Relaxed structures: TiMo3Ga2C2

In TiMo3Ga2C2, every Ti atom was replaced by V, Zr or Hf. Each began in the structure of TiMo3Ga2C2, and the atoms and the lattice relaxed within its symmetry.

TiMo3Ga2C2 (P3m1), relaxed in LDA (VASP):
{"group": "P3m1", "cell": {"a": 3.012, "c": 12.996}, "sites": [["C", "1c", "2/3", "1/3", 0.4131], ["C", "1c", "2/3", "1/3", 0.9137], ["Ga", "1a", 0, 0, 0.6628], ["Ga", "1b", "1/3", "2/3", 0.1625], ["Mo", "1a", 0, 0, 0.3234], ["Mo", "1b", "1/3", "2/3", 0.5035], ["Mo", "1b", "1/3", "2/3", 0.8237], ["Ti", "1a", 0, 0, 0.0003]]}

TiMo3Ga2C2 (P3m1), relaxed in r2SCAN+SOC (our DFT code):
{"group": "P3m1", "cell": {"a": 3.051, "c": 13.125}, "sites": [["C", "1c", "2/3", "1/3", 0.4134], ["C", "1c", "2/3", "1/3", 0.9132], ["Ga", "1a", 0, 0, 0.6623], ["Ga", "1b", "1/3", "2/3", 0.1638], ["Mo", "1a", 0, 0, 0.3245], ["Mo", "1b", "1/3", "2/3", 0.503], ["Mo", "1b", "1/3", "2/3", 0.8233], ["Ti", "1a", 0, 0, 0.9997]]}

VMo3Ga2C2 (P3m1), relaxed in r2SCAN+SOC (our DFT code):
{"group": "P3m1", "cell": {"a": 3.017, "c": 13.036}, "sites": [["C", "1c", "2/3", "1/3", 0.4107], ["C", "1c", "2/3", "1/3", 0.9207], ["Ga", "1a", 0, 0, 0.665], ["Ga", "1b", "1/3", "2/3", 0.157], ["Mo", "1a", 0, 0, 0.3192], ["Mo", "1b", "1/3", "2/3", 0.5024], ["Mo", "1b", "1/3", "2/3", 0.8282], ["V", "1a", 0, 0, 0.9999]]}

ZrMo3Ga2C2 (P3m1), relaxed in PBEsol (our DFT code):
{"group": "P3m1", "cell": {"a": 3.107, "c": 13.177}, "sites": [["C", "1c", "2/3", "1/3", 0.4175], ["C", "1c", "2/3", "1/3", 0.899], ["Ga", "1a", 0, 0, 0.6587], ["Ga", "1b", "1/3", "2/3", 0.1752], ["Mo", "1a", 0, 0, 0.3334], ["Mo", "1b", "1/3", "2/3", 0.5032], ["Mo", "1b", "1/3", "2/3", 0.8152], ["Zr", "1a", 0, 0, 0.0008]]}

ZrMo3Ga2C2 (P3m1), relaxed in r2SCAN+SOC (our DFT code):
{"group": "P3m1", "cell": {"a": 3.137, "c": 13.172}, "sites": [["C", "1c", "2/3", "1/3", 0.4178], ["C", "1c", "2/3", "1/3", 0.8984], ["Ga", "1a", 0, 0, 0.6585], ["Ga", "1b", "1/3", "2/3", 0.1758], ["Mo", "1a", 0, 0, 0.3336], ["Mo", "1b", "1/3", "2/3", 0.5039], ["Mo", "1b", "1/3", "2/3", 0.8144], ["Zr", "1a", 0, 0, 0.0007]]}

HfMo3Ga2C2 (P3m1), relaxed in PBEsol (our DFT code):
{"group": "P3m1", "cell": {"a": 3.096, "c": 13.139}, "sites": [["C", "1c", "2/3", "1/3", 0.4164], ["C", "1c", "2/3", "1/3", 0.9023], ["Ga", "1a", 0, 0, 0.6591], ["Ga", "1b", "1/3", "2/3", 0.1735], ["Hf", "1a", 0, 0, 0.0012], ["Mo", "1a", 0, 0, 0.3315], ["Mo", "1b", "1/3", "2/3", 0.5026], ["Mo", "1b", "1/3", "2/3", 0.8166]]}

HfMo3Ga2C2 (P3m1), relaxed in LDA (VASP):
{"group": "P3m1", "cell": {"a": 3.084, "c": 13.01}, "sites": [["C", "1c", "2/3", "1/3", 0.4165], ["C", "1c", "2/3", "1/3", 0.9024], ["Ga", "1a", 0, 0, 0.6592], ["Ga", "1b", "1/3", "2/3", 0.1731], ["Hf", "1a", 0, 0, 0.0015], ["Mo", "1a", 0, 0, 0.3309], ["Mo", "1b", "1/3", "2/3", 0.5035], ["Mo", "1b", "1/3", "2/3", 0.8161]]}

HfMo3Ga2C2 (P3m1), relaxed in r2SCAN+SOC (our DFT code):
{"group": "P3m1", "cell": {"a": 3.122, "c": 13.139}, "sites": [["C", "1c", "2/3", "1/3", 0.4164], ["C", "1c", "2/3", "1/3", 0.9025], ["Ga", "1a", 0, 0, 0.6589], ["Ga", "1b", "1/3", "2/3", 0.1736], ["Hf", "1a", 0, 0, 0.0011], ["Mo", "1a", 0, 0, 0.3313], ["Mo", "1b", "1/3", "2/3", 0.5031], ["Mo", "1b", "1/3", "2/3", 0.8162]]}
